Relaxed structures: CaCuO2

In CaCuO2, every Ca atom was replaced by Sr, Ba or Pb. Each began in the structure of CaCuO2, and the atoms and the lattice relaxed within its symmetry.

CaCuO2 (Cmmm), relaxed in PBEsol (our DFT code):
{"group": "Cmmm", "cell": {"a": 5.36, "b": 10.972, "c": 3.138}, "sites": [["Ca", "4i", 0, 0.1369, 0], ["Cu", "4j", 0, 0.3785, 0.5], ["O", "4f", 0.25, 0.25, 0.5], ["O", "4h", 0.2406, 0, 0.5]]}

CaCuO2 (Cmmm), relaxed in N12 (VASP):
{"group": "Cmmm", "cell": {"a": 5.374, "b": 10.975, "c": 3.128}, "sites": [["Ca", "4i", 0, 0.1369, 0], ["Cu", "4j", 0, 0.379, 0.5], ["O", "4f", 0.25, 0.25, 0.5], ["O", "4h", 0.2392, 0, 0.5]]}

CaCuO2 (Cmmm), relaxed in LDA+U (VASP):
{"group": "Cmmm", "cell": {"a": 5.283, "b": 10.797, "c": 3.093}, "sites": [["Ca", "4i", 0, 0.136, 0], ["Cu", "4j", 0, 0.3781, 0.5], ["O", "4f", 0.25, 0.25, 0.5], ["O", "4h", 0.2416, 0, 0.5]]}

CaCuO2 (Cmmm), relaxed in vdW-DF-cx (SIESTA):
{"group": "Cmmm", "cell": {"a": 5.406, "b": 11.061, "c": 3.136}, "sites": [["Ca", "4i", 0, 0.1369, 0], ["Cu", "4j", 0, 0.3794, 0.5], ["O", "4f", 0.25, 0.25, 0.5], ["O", "4h", 0.236, 0, 0.5]]}

SrCuO2 (Cmmm), relaxed in PBEsol (our DFT code):
{"group": "Cmmm", "cell": {"a": 5.482, "b": 11.248, "c": 3.386}, "sites": [["Cu", "4j", 0, 0.3764, 0.5], ["O", "4f", 0.25, 0.25, 0.5], ["O", "4h", 0.2447, 0.5, 0.5], ["Sr", "4i", 0, 0.1359, 0]]}

SrCuO2 (Cmmm), relaxed in N12 (VASP):
{"group": "Cmmm", "cell": {"a": 5.505, "b": 11.285, "c": 3.383}, "sites": [["Cu", "4j", 0, 0.3769, 0.5], ["O", "4f", 0.25, 0.25, 0.5], ["O", "4h", 0.2458, 0.5, 0.5], ["Sr", "4i", 0, 0.1361, 0]]}

SrCuO2 (Cmmm), relaxed in r2SCAN (our DFT code):
{"group": "Cmmm", "cell": {"a": 5.522, "b": 11.297, "c": 3.405}, "sites": [["Cu", "4j", 0, 0.3762, 0.5], ["O", "4f", 0.25, 0.25, 0.5], ["O", "4h", 0.2431, 0.5, 0.5], ["Sr", "4i", 0, 0.1354, 0]]}

SrCuO2 (Cmmm), relaxed in HSE06 (our DFT code):
{"group": "Cmmm", "cell": {"a": 5.535, "b": 11.305, "c": 3.403}, "sites": [["Cu", "4j", 0, 0.3761, 0.5], ["O", "4f", 0.25, 0.25, 0.5], ["O", "4h", 0.2434, 0.5, 0.5], ["Sr", "4i", 0, 0.1349, 0]]}

BaCuO2 (Cmmm), relaxed in PBEsol (our DFT code):
{"group": "Cmmm", "cell": {"a": 5.615, "b": 11.5, "c": 3.685}, "sites": [["Ba", "4i", 0, 0.136, 0], ["Cu", "4j", 0, 0.375, 0.5], ["O", "4f", 0.25, 0.25, 0.5], ["O", "4h", 0.2306, 0.5, 0.5]]}

BaCuO2 (Cmmm), relaxed in N12 (VASP):
{"group": "Cmmm", "cell": {"a": 5.649, "b": 11.567, "c": 3.677}, "sites": [["Ba", "4i", 0, 0.1364, 0], ["Cu", "4j", 0, 0.3757, 0.5], ["O", "4f", 0.25, 0.25, 0.5], ["O", "4h", 0.2313, 0.5, 0.5]]}

BaCuO2 (Cmmm), relaxed in HSE06 (our DFT code):
{"group": "Cmmm", "cell": {"a": 5.68, "b": 11.589, "c": 3.705}, "sites": [["Ba", "4i", 0, 0.1359, 0], ["Cu", "4j", 0, 0.3753, 0.5], ["O", "4f", 0.25, 0.25, 0.5], ["O", "4h", 0.23, 0.5, 0.5]]}

PbCuO2 (Cmmm), unstable to distortion according to a learned potential, relaxed in N12 (VASP):
{"group": "Cmmm", "cell": {"a": 5.577, "b": 11.363, "c": 3.464}, "sites": [["Cu", "4j", 0, 0.3754, 0.5], ["O", "4f", 0.25, 0.25, 0.5], ["O", "4h", 0.2345, 0.5, 0.5], ["Pb", "4i", 0, 0.1354, 0]]}

PbCuO2 (Cmmm), unstable to distortion according to a learned potential, relaxed in LDA+U (VASP):
{"group": "Cmmm", "cell": {"a": 5.49, "b": 11.164, "c": 3.424}, "sites": [["Cu", "4j", 0, 0.375, 0.5], ["O", "4f", 0.25, 0.25, 0.5], ["O", "4h", 0.233, 0.5, 0.5], ["Pb", "4i", 0, 0.1348, 0]]}

PbCuO2 (Cmmm), unstable to distortion according to a learned potential, relaxed in r2SCAN (our DFT code):
{"group": "Cmmm", "cell": {"a": 5.59, "b": 11.348, "c": 3.506}, "sites": [["Cu", "4j", 0, 0.3753, 0.5], ["O", "4f", 0.25, 0.25, 0.5], ["O", "4h", 0.2327, 0.5, 0.5], ["Pb", "4i", 0, 0.1358, 0]]}

PbCuO2 (Cmmm), unstable to distortion according to a learned potential, relaxed in HSE06 (our DFT code):
{"group": "Cmmm", "cell": {"a": 5.601, "b": 11.361, "c": 3.499}, "sites": [["Cu", "4j", 0, 0.3748, 0.5], ["O", "4f", 0.25, 0.25, 0.5], ["O", "4h", 0.2328, 0.5, 0.5], ["Pb", "4i", 0, 0.1352, 0]]}

PbCuO2 (Cmmm), unstable to distortion according to a learned potential, relaxed in vdW-DF-cx (SIESTA):
{"group": "Cmmm", "cell": {"a": 5.589, "b": 11.449, "c": 3.448}, "sites": [["Cu", "4j", 0, 0.3765, 0.5], ["O", "4f", 0.25, 0.25, 0.5], ["O", "4h", 0.2393, 0.5, 0.5], ["Pb", "4i", 0, 0.1357, 0]]}

PbCuO2 (Cmmm), held on the lattice of CaCuO2, relaxed in PBEsol (our DFT code):
{"group": "Cmmm", "cell": {"a": 5.36, "b": 10.972, "c": 3.138}, "sites": [["Cu", "4j", 0, 0.3753, 0.5], ["O", "4f", 0.25, 0.25, 0.5], ["O", "4h", 0.2379, 0.5, 0.5], ["Pb", "4i", 0, 0.1325, 0]]}

PbCuO2 (Cmmm), held on the lattice of CaCuO2, relaxed in N12 (VASP):
{"group": "Cmmm", "cell": {"a": 5.374, "b": 10.974, "c": 3.129}, "sites": [["Cu", "4j", 0, 0.3757, 0.5], ["O", "4f", 0.25, 0.25, 0.5], ["O", "4h", 0.24, 0.5, 0.5], ["Pb", "4i", 0, 0.1327, 0]]}

PbCuO2 (Cmmm), held on the lattice of CaCuO2, relaxed in r2SCAN (our DFT code):
{"group": "Cmmm", "cell": {"a": 5.392, "b": 11.01, "c": 3.149}, "sites": [["Cu", "4j", 0, 0.3753, 0.5], ["O", "4f", 0.25, 0.25, 0.5], ["O", "4h", 0.2362, 0.5, 0.5], ["Pb", "4i", 0, 0.1325, 0]]}

PbCuO2 (Cmmm), held on the lattice of CaCuO2, relaxed in HSE06 (our DFT code):
{"group": "Cmmm", "cell": {"a": 5.406, "b": 11.019, "c": 3.16}, "sites": [["Cu", "4j", 0, 0.3751, 0.5], ["O", "4f", 0.25, 0.25, 0.5], ["O", "4h", 0.2368, 0.5, 0.5], ["Pb", "4i", 0, 0.1322, 0]]}
